Relaxed structures: Sc3In2N5

Films of Sc3In2N5 with (010) faces were cut to different thicknesses. Each has the bulk's composition, and bare surfaces. The in-plane lattice was held at the bulk's, and all atoms relaxed.

Sc3In2N5 (Immm), relaxed in PBEsol (Quantum ESPRESSO):
{"group": "Immm", "cell": {"a": 3.215, "b": 4.559, "c": 15.981}, "sites": [["In", "4i", 0, 0, 0.3979], ["N", "2d", 0, 0.5, 0], ["N", "4j", 0, 0.5, 0.2067], ["N", "4j", 0, 0.5, 0.4008], ["Sc", "2a", 0, 0, 0], ["Sc", "4i", 0, 0, 0.2]]}

The (010) surface of Sc3In2N5 (Immm), 4.6 Å film, relaxed in PBEsol (Quantum ESPRESSO):
20
Lattice="15.9813 0 0 0 3.2146 0 0 0 15.2836" pbc="T T F"
N 0 0 6.531
N 6.403 0 6.453
N 9.578 0 6.453
In 1.644 1.607 6.547
In 14.338 1.607 6.547
N 3.267 0 6.581
N 12.714 0 6.581
Sc 4.843 1.607 6.566
Sc 7.991 1.607 6.564
Sc 11.138 1.607 6.566
Sc 0 0 8.72
Sc 3.147 0 8.718
In 6.347 0 8.737
In 9.634 0 8.737
Sc 12.834 0 8.718
N 4.723 1.607 8.703
N 11.258 1.607 8.703
N 1.587 1.607 8.83
N 7.991 1.607 8.753
N 14.394 1.607 8.83

The (010) surface of Sc3In2N5 (Immm), 6.9 Å film, relaxed in PBEsol (Quantum ESPRESSO):
30
Lattice="15.9813 0 0 0 3.2146 0 0 0 17.5672" pbc="T T F"
N 0 0 6.473
N 3.275 0 6.54
N 6.396 0 6.523
N 9.585 0 6.523
N 12.707 0 6.54
In 1.635 1.607 6.475
In 14.347 1.607 6.475
Sc 4.797 1.607 6.61
Sc 7.991 1.607 6.632
Sc 11.184 1.607 6.61
Sc 0 0 8.784
Sc 3.107 0 8.784
In 6.337 0 8.784
In 9.645 0 8.784
Sc 12.874 0 8.784
N 1.554 1.607 8.784
N 4.647 1.607 8.784
N 7.991 1.607 8.784
N 11.334 1.607 8.784
N 14.427 1.607 8.784
Sc 7.991 1.607 10.935
N 3.275 0 11.027
N 6.396 0 11.044
N 9.585 0 11.044
N 12.707 0 11.027
Sc 4.797 1.607 10.958
Sc 11.184 1.607 10.958
N 0 0 11.094
In 1.635 1.607 11.092
In 14.347 1.607 11.092

The (010) surface of Sc3In2N5 (Immm), 9.1 Å film, relaxed in PBEsol (Quantum ESPRESSO):
40
Lattice="15.9813 0 0 0 3.2146 0 0 0 19.8508" pbc="T T F"
N 0 0 6.521
N 6.393 0 6.486
N 9.588 0 6.486
In 1.639 1.607 6.51
In 14.343 1.607 6.51
N 3.266 0 6.56
N 12.716 0 6.56
Sc 4.8 1.607 6.594
Sc 7.991 1.607 6.595
Sc 11.181 1.607 6.594
In 6.355 0 8.749
In 9.626 0 8.749
Sc 0 0 8.802
Sc 3.157 0 8.797
Sc 12.824 0 8.797
N 1.573 1.607 8.818
N 4.67 1.607 8.761
N 7.991 1.607 8.761
N 11.311 1.607 8.761
N 14.408 1.607 8.818
N 6.418 0 11.033
N 9.564 0 11.033
Sc 7.991 1.607 11.049
N 0 0 11.09
N 3.32 0 11.09
N 12.661 0 11.09
In 1.635 1.607 11.102
Sc 4.834 1.607 11.054
Sc 11.148 1.607 11.054
In 14.346 1.607 11.102
Sc 0 0 13.256
Sc 3.191 0 13.257
In 6.352 0 13.341
In 9.629 0 13.341
Sc 12.791 0 13.257
N 4.725 1.607 13.29
N 7.991 1.607 13.33
N 11.256 1.607 13.29
N 1.598 1.607 13.365
N 14.384 1.607 13.365
